Relaxed structures: MnZn5O6

A uniaxial stress strained MnZn5O6 along [11-20]. Positive strain is tensile. The atoms and the rest of the lattice relaxed, so that the only stress is the imposed one.

MnZn5O6 (P3m1), spin-polarized, relaxed in PBE (VASP):
{"group": "P3m1", "cell": {"a": 3.306, "c": 15.997}, "sites": [["Mn", "1b", "1/3", "2/3", 0.334], ["O", "1b", "1/3", "2/3", 0.1251], ["O", "1b", "1/3", "2/3", 0.4617], ["O", "1b", "1/3", "2/3", 0.7943], ["O", "1c", "2/3", "1/3", 0.29], ["O", "1c", "2/3", "1/3", 0.6284], ["O", "1c", "2/3", "1/3", 0.9598], ["Zn", "1b", "1/3", "2/3", 0.6688], ["Zn", "1b", "1/3", "2/3", 0.9983], ["Zn", "1c", "2/3", "1/3", 0.1626], ["Zn", "1c", "2/3", "1/3", 0.5037], ["Zn", "1c", "2/3", "1/3", 0.8337]]}

MnZn5O6 (P3m1), -1.5% uniaxial strain along [11-20], spin-polarized, relaxed in PBE (VASP):
{"group": "Cm", "cell": {"a": 5.765, "b": 3.257, "c": 16.062, "beta": 90.03}, "sites": [["Mn", "2a", 0.1646, 0.5, 0.6655], ["O", "2a", 0.1643, 0.5, 0.8753], ["O", "2a", 0.1645, 0.5, 0.206], ["O", "2a", 0.1652, 0.5, 0.5384], ["O", "2a", 0.335, 0, 0.7104], ["O", "2a", 0.3354, 0, 0.0406], ["O", "2a", 0.3359, 0, 0.3718], ["Zn", "2a", 0.1652, 0.5, 0.0014], ["Zn", "2a", 0.1657, 0.5, 0.3309], ["Zn", "2a", 0.3345, 0, 0.837], ["Zn", "2a", 0.3347, 0, 0.166], ["Zn", "2a", 0.3351, 0, 0.4959]]}

MnZn5O6 (P3m1), +1.5% uniaxial strain along [11-20], spin-polarized, relaxed in PBE (VASP):
{"group": "Cm", "cell": {"a": 5.689, "b": 3.356, "c": 15.928, "beta": 90.02}, "sites": [["Mn", "2a", 0.3315, 0, 0.6666], ["O", "2a", 0.1687, 0.5, 0.0397], ["O", "2a", 0.1687, 0.5, 0.7095], ["O", "2a", 0.1693, 0.5, 0.3713], ["O", "2a", 0.3308, 0, 0.8744], ["O", "2a", 0.3309, 0, 0.2053], ["O", "2a", 0.3319, 0, 0.5381], ["Zn", "2a", 0.1677, 0.5, 0.8377], ["Zn", "2a", 0.1677, 0.5, 0.1666], ["Zn", "2a", 0.1686, 0.5, 0.4967], ["Zn", "2a", 0.3317, 0, 0.002], ["Zn", "2a", 0.3324, 0, 0.3315]]}

MnZn5O6 (P3m1), +3% uniaxial strain along [11-20], spin-polarized, relaxed in PBE (VASP):
{"group": "Cm", "cell": {"a": 5.651, "b": 3.406, "c": 15.854, "beta": 90.04}, "sites": [["Mn", "2a", 0.3294, 0, 0.6672], ["O", "2a", 0.1707, 0.5, 0.709], ["O", "2a", 0.1712, 0.5, 0.0393], ["O", "2a", 0.1722, 0.5, 0.371], ["O", "2a", 0.3282, 0, 0.8739], ["O", "2a", 0.3287, 0, 0.2049], ["O", "2a", 0.3299, 0, 0.5379], ["Zn", "2a", 0.1686, 0.5, 0.8379], ["Zn", "2a", 0.169, 0.5, 0.1669], ["Zn", "2a", 0.1697, 0.5, 0.4971], ["Zn", "2a", 0.3307, 0, 0.0023], ["Zn", "2a", 0.3318, 0, 0.3319]]}

MnZn5O6 (P3m1), +3% uniaxial strain along [11-20], other dimensions held, spin-polarized, relaxed in PBE (VASP):
{"group": "Cm", "cell": {"a": 5.727, "b": 3.406, "c": 15.997, "beta": 90.0}, "sites": [["Mn", "2a", 0.3308, 0, 0.3329], ["O", "2a", 0.1692, 0.5, 0.2911], ["O", "2a", 0.1695, 0.5, 0.9605], ["O", "2a", 0.1704, 0.5, 0.6289], ["O", "2a", 0.3299, 0, 0.126], ["O", "2a", 0.3302, 0, 0.7949], ["O", "2a", 0.3312, 0, 0.4619], ["Zn", "2a", 0.1678, 0.5, 0.1623], ["Zn", "2a", 0.168, 0.5, 0.8332], ["Zn", "2a", 0.1687, 0.5, 0.5031], ["Zn", "2a", 0.3316, 0, 0.9979], ["Zn", "2a", 0.3326, 0, 0.6682]]}
